Crystal record: NaInSeTe (I212121)

The starting structure is a calculated one, made by putting other elements into a structure from the Materials Project or the Crystallography Open Database and relaxing it with the learned potential PET-OMat.

Structure relaxed by PBEsol in our DFT code. Also run on that structure: the hybrid HSE06 (VASP) and SCAN+rVV10 (VASP). Relaxed separately: the machine-learned potential SevenNet-0.

Computing times, on virtual CPUs of a shared Intel Xeon server
Method | k-points | One run
PBEsol (our DFT code) | 5×5×5 | 3.1 min on 1 CPU
SCAN+rVV10 (VASP) | 5×5×5 | not given
r2SCAN (our DFT code) | 5×5×5 | 4.3 min on 1 CPU
HSE06 (VASP) | 3×3×3 | not given
MN12-SX (VASP) | 3×3×3 | not given
SevenNet-0 | n/a | 1.3 s on 1 CPU
One run is the wall time to compute the 8-atom cell from scratch, at fixed geometry with those k-points, plus any analysis of its bands, orbitals and charges, which differs between methods.

Spin-orbit coupling is left out of the properties listed below, though the crystal holds Te. SCAN+rVV10 is the meta-GGA SCAN with nonlocal correlation for dispersion forces. SCAN+rVV10 typically makes a semiconductor's gap 0.8 eV too narrow.

Property | Method and value
Band gap (eV) | PBEsol gives 1.32, HSE06 gives 2.25, SCAN+rVV10 gives 1.75
Formation energy (eV/atom) | PBEsol gives −0.644, SevenNet-0 gives −0.717
Volume per atom (Å³) | PBEsol gives 33.20, SevenNet-0 gives 35.50
Mean static permittivity | PBEsol gives 9.5
Bulk modulus (GPa) | PBEsol gives 20, SevenNet-0 gives 22
Harmonic-mean electron mass (m_e) | PBEsol gives 0.185
Harmonic-mean hole mass (m_e) | PBEsol gives 0.41
Long-wavelength refractive index | PBEsol gives 2.46

In PBEsol the gap is direct; the valence edge is mainly Se p and Te p.

At 0 K, PBEsol finds no imaginary vibration at the zone centre.

data_NaInSeTe
_symmetry_space_group_name_H-M 'I212121'
_symmetry_Int_Tables_number 24
_cell_length_a 6.85
_cell_length_b 7.116
_cell_length_c 10.898
_cell_angle_alpha 90
_cell_angle_beta 90
_cell_angle_gamma 90
loop_
_atom_site_label
_atom_site_fract_x
_atom_site_fract_y
_atom_site_fract_z
Na1 0 0.25 0.5915
Se1 0.25 0.0464 0
In1 0 0.25 0.1204
Te1 0.7677 0 0.25

Na has 2 Se at 2.89 and 2 Te at 3.08 Å; In has 2 Se at 2.60 and 2 Te at 2.77 Å.